Relaxed structures: GeSi5C5Sn

Biaxial strain was applied to GeSi5C5Sn in the (0001) plane. Positive strain is tensile. Indices refer to the conventional cell of the ordered crystal (R3). The atoms and the rest of the lattice relaxed, so that the only stress is the imposed one.

GeSi5C5Sn (R3), relaxed in MS2 (VASP):
{"group": "R3", "cell": {"a": 5.684, "c": 16.17}, "sites": [["C", "3a", 0, 0, 0.2024], ["C", "3a", 0, 0, 0.8754], ["C", "9b", 0.0482, 0.3371, 0.7111], ["Ge", "3a", 0, 0, 0.5365], ["Si", "3a", 0, 0, 0.6764], ["Si", "3a", 0, 0, 0.9989], ["Si", "9b", 0.0514, 0.335, 0.8294], ["Sn", "3a", 0, 0, 0.3389]]}

GeSi5C5Sn (R3), relaxed in PBEsol (CP2K):
{"group": "R3", "cell": {"a": 5.724, "c": 16.31}, "sites": [["C", "3a", 0, 0, 0.1246], ["C", "3a", 0, 0, 0.7982], ["C", "9b", 0.004, 0.3818, 0.622], ["Ge", "3a", 0, 0, 0.4629], ["Si", "3a", 0, 0, 0.001], ["Si", "3a", 0, 0, 0.3227], ["Si", "9b", 0.0014, 0.3862, 0.5042], ["Sn", "3a", 0, 0, 0.6619]]}

GeSi5C5Sn (R3), -2% biaxial strain in the (0001) plane, relaxed in PBE (VASP):
{"group": "R3", "cell": {"a": 5.614, "c": 16.383}, "sites": [["C", "3a", 0, 0, 0.2026], ["C", "3a", 0, 0, 0.8758], ["C", "9b", 0.0452, 0.3377, 0.7115], ["Ge", "3a", 0, 0, 0.538], ["Si", "3a", 0, 0, 0.6769], ["Si", "3a", 0, 0, 0.9988], ["Si", "9b", 0.0518, 0.3344, 0.8287], ["Sn", "3a", 0, 0, 0.3374]]}

GeSi5C5Sn (R3), -2% biaxial strain in the (0001) plane, relaxed in MS2 (VASP):
{"group": "R3", "cell": {"a": 5.571, "c": 16.252}, "sites": [["C", "3a", 0, 0, 0.1242], ["C", "3a", 0, 0, 0.7974], ["C", "9b", 0.0042, 0.3801, 0.6218], ["Ge", "3a", 0, 0, 0.4622], ["Si", "3a", 0, 0, 0.0014], ["Si", "3a", 0, 0, 0.3236], ["Si", "9b", 0.0012, 0.3846, 0.5045], ["Sn", "3a", 0, 0, 0.6624]]}

GeSi5C5Sn (R3), -2% biaxial strain in the (0001) plane, relaxed in PBEsol (CP2K):
{"group": "R3", "cell": {"a": 5.61, "c": 16.378}, "sites": [["C", "3a", 0, 0, 0.124], ["C", "3a", 0, 0, 0.7977], ["C", "9b", 0.0043, 0.3805, 0.6217], ["Ge", "3a", 0, 0, 0.4623], ["Si", "3a", 0, 0, 0.0012], ["Si", "3a", 0, 0, 0.3231], ["Si", "9b", 0.0009, 0.3863, 0.5047], ["Sn", "3a", 0, 0, 0.6626]]}

GeSi5C5Sn (R3), -1% biaxial strain in the (0001) plane, relaxed in PBE (VASP):
{"group": "R3", "cell": {"a": 5.671, "c": 16.347}, "sites": [["C", "3a", 0, 0, 0.1245], ["C", "3a", 0, 0, 0.7976], ["C", "9b", 0.0042, 0.3791, 0.622], ["Ge", "3a", 0, 0, 0.4623], ["Si", "3a", 0, 0, 0.001], ["Si", "3a", 0, 0, 0.3229], ["Si", "9b", 0.0014, 0.385, 0.5044], ["Sn", "3a", 0, 0, 0.6622]]}

GeSi5C5Sn (R3), -1% biaxial strain in the (0001) plane, relaxed in MS2 (VASP):
{"group": "R3", "cell": {"a": 5.628, "c": 16.206}, "sites": [["C", "3a", 0, 0, 0.1243], ["C", "3a", 0, 0, 0.7974], ["C", "9b", 0.0039, 0.3811, 0.622], ["Ge", "3a", 0, 0, 0.4632], ["Si", "3a", 0, 0, 0.0012], ["Si", "3a", 0, 0, 0.3238], ["Si", "9b", 0.0014, 0.3849, 0.5042], ["Sn", "3a", 0, 0, 0.6615]]}

GeSi5C5Sn (R3), -1% biaxial strain in the (0001) plane, relaxed in PBEsol (CP2K):
{"group": "R3", "cell": {"a": 5.667, "c": 16.344}, "sites": [["C", "3a", 0, 0, 0.1243], ["C", "3a", 0, 0, 0.7979], ["C", "9b", 0.0041, 0.3812, 0.6219], ["Ge", "3a", 0, 0, 0.4626], ["Si", "3a", 0, 0, 0.0011], ["Si", "3a", 0, 0, 0.3229], ["Si", "9b", 0.0011, 0.3862, 0.5045], ["Sn", "3a", 0, 0, 0.6623]]}

GeSi5C5Sn (R3), +1% biaxial strain in the (0001) plane, relaxed in PBE (VASP):
{"group": "R3", "cell": {"a": 5.786, "c": 16.282}, "sites": [["C", "3a", 0, 0, 0.2019], ["C", "3a", 0, 0, 0.875], ["C", "9b", 0.0471, 0.3372, 0.711], ["Ge", "3a", 0, 0, 0.537], ["Si", "3a", 0, 0, 0.6774], ["Si", "3a", 0, 0, 0.9991], ["Si", "9b", 0.0515, 0.3353, 0.8294], ["Sn", "3a", 0, 0, 0.3385]]}

GeSi5C5Sn (R3), +1% biaxial strain in the (0001) plane, relaxed in MS2 (VASP):
{"group": "R3", "cell": {"a": 5.742, "c": 16.139}, "sites": [["C", "3a", 0, 0, 0.1249], ["C", "3a", 0, 0, 0.7979], ["C", "9b", 0.0037, 0.3822, 0.6224], ["Ge", "3a", 0, 0, 0.4635], ["Si", "3a", 0, 0, 0.0011], ["Si", "3a", 0, 0, 0.3232], ["Si", "9b", 0.002, 0.3845, 0.5038], ["Sn", "3a", 0, 0, 0.6609]]}

GeSi5C5Sn (R3), +1% biaxial strain in the (0001) plane, relaxed in PBEsol (CP2K):
{"group": "R3", "cell": {"a": 5.782, "c": 16.278}, "sites": [["C", "3a", 0, 0, 0.2016], ["C", "3a", 0, 0, 0.8752], ["C", "9b", 0.0493, 0.3372, 0.7111], ["Ge", "3a", 0, 0, 0.5368], ["Si", "3a", 0, 0, 0.6774], ["Si", "3a", 0, 0, 0.9991], ["Si", "9b", 0.0528, 0.335, 0.8293], ["Sn", "3a", 0, 0, 0.3384]]}

GeSi5C5Sn (R3), +2% biaxial strain in the (0001) plane, relaxed in PBE (VASP):
{"group": "R3", "cell": {"a": 5.843, "c": 16.252}, "sites": [["C", "3a", 0, 0, 0.2017], ["C", "3a", 0, 0, 0.8749], ["C", "9b", 0.0479, 0.3371, 0.7108], ["Ge", "3a", 0, 0, 0.5367], ["Si", "3a", 0, 0, 0.6776], ["Si", "3a", 0, 0, 0.9992], ["Si", "9b", 0.0515, 0.3355, 0.8296], ["Sn", "3a", 0, 0, 0.3388]]}

GeSi5C5Sn (R3), +2% biaxial strain in the (0001) plane, relaxed in MS2 (VASP):
{"group": "R3", "cell": {"a": 5.798, "c": 16.109}, "sites": [["C", "3a", 0, 0, 0.2017], ["C", "3a", 0, 0, 0.8749], ["C", "9b", 0.0494, 0.337, 0.7108], ["Ge", "3a", 0, 0, 0.5364], ["Si", "3a", 0, 0, 0.6771], ["Si", "3a", 0, 0, 0.999], ["Si", "9b", 0.0509, 0.3356, 0.8297], ["Sn", "3a", 0, 0, 0.3392]]}

GeSi5C5Sn (R3), +2% biaxial strain in the (0001) plane, relaxed in PBEsol (CP2K):
{"group": "R3", "cell": {"a": 5.839, "c": 16.248}, "sites": [["C", "3a", 0, 0, 0.2013], ["C", "3a", 0, 0, 0.8751], ["C", "9b", 0.0502, 0.337, 0.711], ["Ge", "3a", 0, 0, 0.5365], ["Si", "3a", 0, 0, 0.6776], ["Si", "3a", 0, 0, 0.9992], ["Si", "9b", 0.0528, 0.3353, 0.8295], ["Sn", "3a", 0, 0, 0.3386]]}

GeSi5C5Sn (R3), +2% biaxial strain in the (0001) plane, other dimensions held, relaxed in PBE (VASP):
{"group": "R3", "cell": {"a": 5.843, "c": 16.314}, "sites": [["C", "3a", 0, 0, 0.2016], ["C", "3a", 0, 0, 0.8749], ["C", "9b", 0.0477, 0.337, 0.7109], ["Ge", "3a", 0, 0, 0.5369], ["Si", "3a", 0, 0, 0.6776], ["Si", "3a", 0, 0, 0.9992], ["Si", "9b", 0.0513, 0.3355, 0.8295], ["Sn", "3a", 0, 0, 0.3385]]}

GeSi5C5Sn (R3), +2% biaxial strain in the (0001) plane, other dimensions held, relaxed in MS2 (VASP):
{"group": "R3", "cell": {"a": 5.798, "c": 16.17}, "sites": [["C", "3a", 0, 0, 0.2016], ["C", "3a", 0, 0, 0.8749], ["C", "9b", 0.0492, 0.3369, 0.7109], ["Ge", "3a", 0, 0, 0.5366], ["Si", "3a", 0, 0, 0.6771], ["Si", "3a", 0, 0, 0.9991], ["Si", "9b", 0.0507, 0.3356, 0.8296], ["Sn", "3a", 0, 0, 0.3389]]}

GeSi5C5Sn (R3), +2% biaxial strain in the (0001) plane, other dimensions held, relaxed in PBEsol (CP2K):
{"group": "R3", "cell": {"a": 5.839, "c": 16.31}, "sites": [["C", "3a", 0, 0, 0.2012], ["C", "3a", 0, 0, 0.8751], ["C", "9b", 0.05, 0.337, 0.7111], ["Ge", "3a", 0, 0, 0.5367], ["Si", "3a", 0, 0, 0.6776], ["Si", "3a", 0, 0, 0.9993], ["Si", "9b", 0.0527, 0.3352, 0.8295], ["Sn", "3a", 0, 0, 0.3384]]}
